Relaxed structures: Ta2NbW5

In Ta2NbW5, every Nb atom was replaced by Mo or Hf. Each began in the structure of Ta2NbW5, and the atoms and the lattice relaxed within its symmetry.

Ta2NbW5 (P-4m2), relaxed in PBEsol+SOC (VASP):
{"group": "P-4m2", "cell": {"a": 4.507, "c": 6.379}, "sites": [["Nb", "1c", 0.5, 0.5, 0.5], ["Ta", "2g", 0, 0.5, 0.248], ["W", "1a", 0, 0, 0], ["W", "1b", 0.5, 0.5, 0], ["W", "1d", 0, 0, 0.5], ["W", "2g", 0, 0.5, 0.7527]]}

Ta2NbW5 (P-4m2), relaxed in BEEF-vdW (VASP):
{"group": "P-4m2", "cell": {"a": 4.562, "c": 6.464}, "sites": [["Nb", "1c", 0.5, 0.5, 0.5], ["Ta", "2g", 0, 0.5, 0.2482], ["W", "1a", 0, 0, 0], ["W", "1b", 0.5, 0.5, 0], ["W", "1d", 0, 0, 0.5], ["W", "2g", 0, 0.5, 0.7523]]}

Ta2NbW5 (P-4m2), relaxed in revTPSS (VASP):
{"group": "P-4m2", "cell": {"a": 4.522, "c": 6.406}, "sites": [["Nb", "1c", 0.5, 0.5, 0.5], ["Ta", "2g", 0, 0.5, 0.2482], ["W", "1a", 0, 0, 0], ["W", "1b", 0.5, 0.5, 0], ["W", "1d", 0, 0, 0.5], ["W", "2g", 0, 0.5, 0.7522]]}

Ta2NbW5 (P-4m2), relaxed in rev-vdW-DF2 (CP2K):
{"group": "P-4m2", "cell": {"a": 4.539, "c": 6.424}, "sites": [["Nb", "1c", 0.5, 0.5, 0.5], ["Ta", "2g", 0, 0.5, 0.248], ["W", "1a", 0, 0, 0], ["W", "1b", 0.5, 0.5, 0], ["W", "1d", 0, 0, 0.5], ["W", "2g", 0, 0.5, 0.7525]]}

Ta2MoW5 (P-4m2), relaxed in PBEsol (our DFT code):
{"group": "P-4m2", "cell": {"a": 4.495, "c": 6.343}, "sites": [["Mo", "1c", 0.5, 0.5, 0.5], ["Ta", "2g", 0, 0.5, 0.2512], ["W", "1a", 0, 0, 0], ["W", "1b", 0.5, 0.5, 0], ["W", "1d", 0, 0, 0.5], ["W", "2g", 0, 0.5, 0.7502]]}

Ta2MoW5 (P-4m2), relaxed in revTPSS (VASP):
{"group": "P-4m2", "cell": {"a": 4.507, "c": 6.359}, "sites": [["Mo", "1c", 0.5, 0.5, 0.5], ["Ta", "2g", 0, 0.5, 0.2512], ["W", "1a", 0, 0, 0], ["W", "1b", 0.5, 0.5, 0], ["W", "1d", 0, 0, 0.5], ["W", "2g", 0, 0.5, 0.7502]]}

Ta2HfW5 (P-4m2), relaxed in PBEsol (our DFT code):
{"group": "P-4m2", "cell": {"a": 4.526, "c": 6.454}, "sites": [["Hf", "1c", 0.5, 0.5, 0.5], ["Ta", "2g", 0, 0.5, 0.244], ["W", "1a", 0, 0, 0], ["W", "1b", 0.5, 0.5, 0], ["W", "1d", 0, 0, 0.5], ["W", "2g", 0, 0.5, 0.7573]]}

Ta2HfW5 (P-4m2), relaxed in PBEsol+SOC (VASP):
{"group": "P-4m2", "cell": {"a": 4.518, "c": 6.442}, "sites": [["Hf", "1c", 0.5, 0.5, 0.5], ["Ta", "2g", 0, 0.5, 0.2443], ["W", "1a", 0, 0, 0], ["W", "1b", 0.5, 0.5, 0], ["W", "1d", 0, 0, 0.5], ["W", "2g", 0, 0.5, 0.7576]]}

Ta2HfW5 (P-4m2), relaxed in BEEF-vdW (VASP):
{"group": "P-4m2", "cell": {"a": 4.577, "c": 6.546}, "sites": [["Hf", "1c", 0.5, 0.5, 0.5], ["Ta", "2g", 0, 0.5, 0.2433], ["W", "1a", 0, 0, 0], ["W", "1b", 0.5, 0.5, 0], ["W", "1d", 0, 0, 0.5], ["W", "2g", 0, 0.5, 0.7581]]}

Ta2HfW5 (P-4m2), relaxed in revTPSS (VASP):
{"group": "P-4m2", "cell": {"a": 4.535, "c": 6.473}, "sites": [["Hf", "1c", 0.5, 0.5, 0.5], ["Ta", "2g", 0, 0.5, 0.2441], ["W", "1a", 0, 0, 0], ["W", "1b", 0.5, 0.5, 0], ["W", "1d", 0, 0, 0.5], ["W", "2g", 0, 0.5, 0.7572]]}

Ta2HfW5 (P-4m2), relaxed in HSE06 (our DFT code):
{"group": "P-4m2", "cell": {"a": 4.528, "c": 6.562}, "sites": [["Hf", "1c", 0.5, 0.5, 0.5], ["Ta", "2g", 0, 0.5, 0.2415], ["W", "1a", 0, 0, 0], ["W", "1b", 0.5, 0.5, 0], ["W", "1d", 0, 0, 0.5], ["W", "2g", 0, 0.5, 0.7612]]}

Ta2HfW5 (P-4m2), relaxed in rev-vdW-DF2 (CP2K):
{"group": "P-4m2", "cell": {"a": 4.551, "c": 6.496}, "sites": [["Hf", "1c", 0.5, 0.5, 0.5], ["Ta", "2g", 0, 0.5, 0.2435], ["W", "1a", 0, 0, 0], ["W", "1b", 0.5, 0.5, 0], ["W", "1d", 0, 0, 0.5], ["W", "2g", 0, 0.5, 0.7577]]}
